Relaxed structures: Ba3ScTa2O9

One point defect at a time was put into Ba3ScTa2O9: Ta vacancy; Ba-on-Ta antisite; O interstitial. The perfect cell has 30 atoms. Its lattice was held, and the atoms relaxed.

Ba3ScTa2O9 (P-3m1), relaxed in r2SCAN:
{"group": "P-3m1", "cell": {"a": 5.814, "c": 7.124}, "sites": [["Ba", "1a", 0, 0, 0], ["Ba", "2d", "1/3", "2/3", 0.6632], ["O", "3e", 0, 0.5, 0], ["O", "6i", 0.1713, 0.3427, 0.326], ["Sc", "1b", 0, 0, 0.5], ["Ta", "2d", "1/3", "2/3", 0.1689]]}

Ba3ScTa2O9 (P-3m1), relaxed in PBEsol:
{"group": "P-3m1", "cell": {"a": 5.781, "c": 7.084}, "sites": [["Ba", "1a", 0, 0, 0], ["Ba", "2d", "1/3", "2/3", 0.6628], ["O", "3e", 0, 0.5, 0], ["O", "6i", 0.1708, 0.3415, 0.3266], ["Sc", "1b", 0, 0, 0.5], ["Ta", "2d", "1/3", "2/3", 0.1689]]}

Ba3ScTa2O9 (P-3m1), relaxed in r2SCAN+rVV10:
{"group": "P-3m1", "cell": {"a": 5.796, "c": 7.102}, "sites": [["Ba", "1a", 0, 0, 0], ["Ba", "2d", "1/3", "2/3", 0.337], ["O", "3e", 0, 0.5, 0], ["O", "6i", 0.1711, 0.3422, 0.6738], ["Sc", "1b", 0, 0, 0.5], ["Ta", "2d", "1/3", "2/3", 0.8311]]}

A neutral Ta vacancy in Ba3ScTa2O9 (P-3m1), 30-atom cell, relaxed in r2SCAN:
29
Lattice="5.8137 0 0 -2.9069 5.0349 0 0 0 14.248" pbc="T T T"
Ta 2.907 1.678 1.172
O 1.503 0.868 2.208
O 4.311 0.868 2.208
O 2.907 3.3 2.208
Ba 0 3.357 2.604
Sc 0 0 3.396
O 0 1.574 4.676
O -1.544 4.248 4.676
O 1.544 4.248 4.676
Ba 2.907 1.678 4.957
Ba 0 0 6.932
O 2.907 0.106 7.282
O 1.545 2.465 7.282
O 4.269 2.465 7.282
Ta 2.907 1.678 8.367
Ba 0 3.357 9.282
O 1.492 0.862 9.596
O 4.322 0.862 9.596
O 2.907 3.312 9.596
Sc 0 0 10.661
Ba 2.907 1.678 11.829
O 0 1.726 11.981
O -1.412 4.172 11.981
O 1.412 4.172 11.981
Ta 0 3.357 13.006
Ba 0 0 14.198
O 2.907 0.003 14.22
O 1.456 2.516 14.22
O 4.357 2.516 14.22

A neutral Ta vacancy in Ba3ScTa2O9 (P-3m1), 30-atom cell, relaxed in PBEsol:
29
Lattice="5.7809 0 0 -2.8905 5.0064 0 0 0 14.1684" pbc="T T T"
Ta 2.89 1.669 1.17
O 1.486 0.858 2.208
O 4.295 0.858 2.208
O 2.89 3.29 2.208
Ba 0 3.338 2.622
Sc 0 0 3.401
O 0 1.579 4.662
O -1.523 4.217 4.662
O 1.523 4.217 4.662
Ba 2.89 1.669 4.933
Ba 0 0 6.878
O 2.89 0.093 7.221
O 1.526 2.457 7.221
O 4.255 2.457 7.221
Ta 2.89 1.669 8.311
Ba 0 3.338 9.207
O 1.485 0.857 9.538
O 4.296 0.857 9.538
O 2.89 3.292 9.538
Sc 0 0 10.601
Ba 2.89 1.669 11.755
O 0 1.706 11.909
O -1.413 4.153 11.909
O 1.413 4.153 11.909
Ta 0 3.338 12.935
Ba 0 0 14.127
O 2.89 0.005 14.14
O 1.449 2.501 14.14
O 4.332 2.501 14.14

A neutral Ta vacancy in Ba3ScTa2O9 (P-3m1), 30-atom cell, relaxed in r2SCAN+rVV10:
29
Lattice="5.7961 0 0 -2.8981 5.0196 0 0 0 14.204" pbc="T T T"
Ta 2.898 1.673 1.172
O 1.496 0.863 2.209
O 4.301 0.863 2.209
O 2.898 3.293 2.209
Ba 0 3.346 2.598
Sc 0 0 3.4
O 0 1.58 4.67
O -1.53 4.23 4.67
O 1.53 4.23 4.67
Ba 2.898 1.673 4.932
Ba 0 0 6.918
O 2.898 0.098 7.248
O 1.534 2.461 7.248
O 4.262 2.461 7.248
Ta 2.898 1.673 8.33
Ba 0 3.346 9.257
O 1.488 0.859 9.56
O 4.308 0.859 9.56
O 2.898 3.302 9.56
Sc 0 0 10.627
Ba 2.898 1.673 11.789
O 0 1.718 11.94
O -1.41 4.161 11.94
O 1.41 4.161 11.94
Ta 0 3.346 12.967
Ba 0 0 14.159
O 2.898 0.003 14.178
O 1.451 2.508 14.178
O 4.345 2.508 14.178

A neutral Ba-on-Ta antisite in Ba3ScTa2O9 (P-3m1), 30-atom cell, relaxed in r2SCAN:
30
Lattice="5.8137 0 0 -2.9069 5.0349 0 0 0 14.248" pbc="T T T"
Ta 2.941 1.738 1.163
O 2.826 3.425 2.001
O 1.521 0.955 2.179
O 4.33 1.034 2.269
Ba 0.09 3.397 2.276
Sc 0.024 0.045 3.463
O -1.539 3.785 4.094
O 1.556 4.071 4.401
Ba 2.877 1.728 4.648
O 0.349 1.302 4.937
Ba -0.118 3.542 5.915
O 4.047 2.079 7.073
Ba 5.68 0.043 7.223
O 1.432 2.634 7.59
O 2.385 0.001 7.729
Ta 2.829 1.718 8.485
O 4.342 0.862 9.568
Ba -0.022 3.379 9.644
O 3.077 3.366 9.619
O 1.484 1.049 9.849
Sc -0.002 0.043 10.729
Ba 2.936 1.72 11.896
O 1.404 4.179 11.947
O -0.092 1.77 11.994
O -1.414 4.245 12.049
Ta 0.013 3.387 13.033
O 1.48 2.489 14.122
O 2.993 0.016 14.24
Ba 0.031 0.058 14.204
O -1.41 2.553 14.219

A neutral Ba-on-Ta antisite in Ba3ScTa2O9 (P-3m1), 30-atom cell, relaxed in PBEsol:
30
Lattice="5.7809 0 0 -2.8905 5.0064 0 0 0 14.1684" pbc="T T T"
Ta 2.927 1.732 1.161
O 2.796 3.426 1.987
O 1.497 0.95 2.17
O 4.309 1.035 2.281
Ba 0.093 3.382 2.258
Sc 0.025 0.049 3.464
O -1.522 3.746 4.059
O 1.548 4.016 4.381
Ba 2.853 1.722 4.603
O 0.358 1.288 4.942
Ba -0.128 3.532 5.884
O 4.006 2.04 6.979
Ba 5.636 0.04 7.179
O 1.403 2.639 7.561
O -0.556 4.987 7.706
Ta 2.815 1.708 8.426
O 4.333 0.856 9.49
O 3.087 3.347 9.558
Ba -0.012 3.361 9.602
O 1.49 1.061 9.813
Sc 0.006 0.044 10.663
Ba 2.93 1.714 11.828
O -0.111 1.755 11.92
O 1.404 4.156 11.865
O -1.414 4.236 11.988
Ta 0.017 3.37 12.96
O 1.48 2.464 14.03
Ba 0.035 0.063 14.127
O -1.395 2.542 14.15
O 2.993 0.016 14.166

A neutral Ba-on-Ta antisite in Ba3ScTa2O9 (P-3m1), 30-atom cell, relaxed in r2SCAN+rVV10:
30
Lattice="5.7961 0 0 -2.8981 5.0196 0 0 0 14.204" pbc="T T T"
Ta 2.933 1.735 1.162
O 2.816 3.42 1.999
O 1.513 0.949 2.174
O 4.319 1.029 2.268
Ba 0.09 3.386 2.27
Sc 0.024 0.051 3.453
O -1.534 3.771 4.081
O 1.556 4.052 4.395
Ba 2.867 1.72 4.637
O 0.341 1.309 4.924
Ba -0.122 3.545 5.896
O 4.036 2.072 7.041
Ba 5.66 0.039 7.192
O 1.416 2.614 7.557
O -0.523 5.011 7.714
Ta 2.821 1.713 8.455
O 4.333 0.862 9.535
Ba -0.019 3.365 9.615
O 3.067 3.359 9.581
O 1.483 1.05 9.823
Sc 0 0.043 10.694
Ba 2.93 1.715 11.86
O 1.404 4.166 11.907
O -0.093 1.76 11.959
O -1.412 4.232 12.01
Ta 0.015 3.378 12.993
O 1.478 2.481 14.079
O 2.986 0.017 14.196
Ba 0.031 0.058 14.161
O -1.404 2.547 14.179

A neutral O interstitial in Ba3ScTa2O9 (P-3m1), 30-atom cell, relaxed in r2SCAN:
31
Lattice="5.8137 0 0 -2.9069 5.0349 0 0 0 14.248" pbc="T T T"
Ta 2.782 1.529 1.397
O 0.892 1.193 1.525
O 4.408 0.859 2.208
Ba 0.014 3.331 2.331
O 2.917 3.272 2.276
O 2.24 0.548 3.08
Sc 0.222 0.14 3.312
O 0.109 1.774 4.789
O 1.476 4.232 4.833
Ba 3.086 1.795 4.876
O -1.409 4.103 4.956
Ta 0.112 3.417 5.851
Ba 0.093 0.048 7.073
O 2.987 0.023 7.141
O 1.548 2.543 7.124
O -1.337 2.509 7.201
Ta 2.982 1.714 8.342
O 1.55 0.897 9.4
O 4.362 0.89 9.413
O 2.953 3.334 9.413
Ba 0.043 3.395 9.508
Sc 0.01 0.02 10.666
O 0.005 1.788 11.814
O -1.416 4.219 11.841
O 1.342 4.271 11.765
Ba 2.903 1.689 11.888
Ta -0.016 3.34 13.03
O 1.536 2.694 13.983
Ba 2.811 4.971 14.039
O -1.392 2.552 14.135
O 2.884 0.041 14.209

A neutral O interstitial in Ba3ScTa2O9 (P-3m1), 30-atom cell, relaxed in PBEsol:
31
Lattice="5.7809 0 0 -2.8905 5.0064 0 0 0 14.1684" pbc="T T T"
Ta 2.774 1.535 1.374
O 0.88 1.197 1.513
O 4.389 0.847 2.193
Ba 0.02 3.32 2.328
O 2.908 3.267 2.267
O 2.229 0.55 3.062
Sc 0.218 0.141 3.296
O 0.104 1.76 4.757
Ba 3.068 1.79 4.843
O 1.475 4.219 4.798
O -1.416 4.088 4.921
Ta 0.11 3.4 5.817
Ba 0.091 0.05 7.029
O 2.969 0.025 7.1
O 1.539 2.531 7.08
O -1.322 2.499 7.16
Ta 2.964 1.704 8.294
O 1.535 0.887 9.354
O 4.344 0.88 9.364
O 2.934 3.322 9.365
Ba 0.041 3.373 9.461
Sc 0.01 0.017 10.608
O 0.008 1.767 11.748
O 1.327 4.245 11.699
Ba 2.887 1.674 11.821
O -1.413 4.183 11.778
Ta -0.017 3.319 12.964
O 1.548 2.669 13.908
Ba 2.795 4.942 13.964
O 2.867 0.03 14.125
O -1.396 2.521 14.069

A neutral O interstitial in Ba3ScTa2O9 (P-3m1), 30-atom cell, relaxed in r2SCAN+rVV10:
31
Lattice="5.7961 0 0 -2.8981 5.0196 0 0 0 14.204" pbc="T T T"
Ta 2.774 1.531 1.385
O 0.885 1.191 1.518
O 4.394 0.854 2.201
Ba 0.015 3.325 2.329
O 2.909 3.269 2.271
O 2.232 0.552 3.071
Sc 0.218 0.139 3.305
O 0.108 1.769 4.774
O 1.477 4.226 4.812
Ba 3.076 1.794 4.857
O -1.408 4.098 4.937
Ta 0.113 3.41 5.831
O 2.98 0.027 7.118
Ba 0.093 0.05 7.052
O 1.544 2.54 7.101
O -1.328 2.508 7.178
Ta 2.973 1.71 8.315
O 1.543 0.893 9.373
O 4.352 0.887 9.385
O 2.944 3.327 9.385
Ba 0.043 3.383 9.48
Sc 0.011 0.018 10.634
O 1.336 4.251 11.729
Ba 2.895 1.682 11.848
O 0.005 1.775 11.78
O -1.412 4.197 11.805
Ta -0.017 3.327 12.995
O 1.539 2.677 13.943
Ba 2.802 4.953 13.996
O -1.396 2.534 14.099
O 2.873 0.032 14.163
